Crystal record: Sc5Co4Pd (P4/mmm)

The starting structure is a calculated one from the Open Quantum Materials Database.

r2SCAN: meta-GGA DFT (our DFT code), gave the structure
HSE06: hybrid DFT (our DFT code), at the r2SCAN geometry
PBEsol: plane-wave DFT (our DFT code), relaxed for itself
MACE-MPA-0: machine-learned potential, relaxed for itself

Computing times, on virtual CPUs of a shared AMD EPYC server
Method | k-points | One run
r2SCAN (our DFT code) | 10×10×2 | 58 s on 1 CPU
r2SCAN (VASP) | 10×10×2 | not given
PBEsol (our DFT code) | 10×10×2 | 35 s on 1 CPU
r2SCAN+rVV10 (our DFT code) | 10×10×2 | 36 s on 1 CPU
HSE06 (our DFT code) | 10×10×2 | 1.9 min on 6 CPUs
MACE-MPA-0 | n/a | under 1 s on 1 CPU
One run is the wall time to compute the 10-atom cell from scratch, at fixed geometry with those k-points, plus any analysis of its bands, orbitals and charges, which differs between methods.

The properties listed below are for a state with no moment on Co. HSE06 tends to make a metal's bands too wide and its moments too large, so a GGA is often nearer to measurement. The density of states is a broadened average over interpolated bands, and can be 20% or more from the value at the Fermi level itself.

Property | Method and value
Formation energy (eV/atom) | r2SCAN gives −0.387, PBEsol gives −0.467, MACE-MPA-0 gives −0.470
Volume per atom (Å³) | r2SCAN gives 15.46, PBEsol gives 15.07, MACE-MPA-0 gives 15.80
Bulk modulus (GPa) | PBEsol gives 130, MACE-MPA-0 gives 119
Density of states at E_F (states/eV per atom) | r2SCAN gives 0.58, HSE06 gives 0.33, PBEsol gives 0.62
Highest phonon at Γ (cm⁻¹) | PBEsol gives 307, MACE-MPA-0 gives 264

It has no band gap in r2SCAN. It has none in HSE06 either.

At 0 K, PBEsol finds no imaginary vibration at the zone centre.

The crystal is tetragonal (P4/mmm). Its primitive cell in extended XYZ format, in Å:
10
Lattice="3.1013 0 0 0 3.1013 0 0 0 16.076" pbc="T T T"
Sc 0 0 0
Sc 0 0 3.124
Sc 0 0 12.952
Sc 0 0 6.253
Sc 0 0 9.823
Co 1.551 1.551 1.564
Co 1.551 1.551 14.512
Co 1.551 1.551 4.714
Co 1.551 1.551 11.362
Pd 1.551 1.551 8.038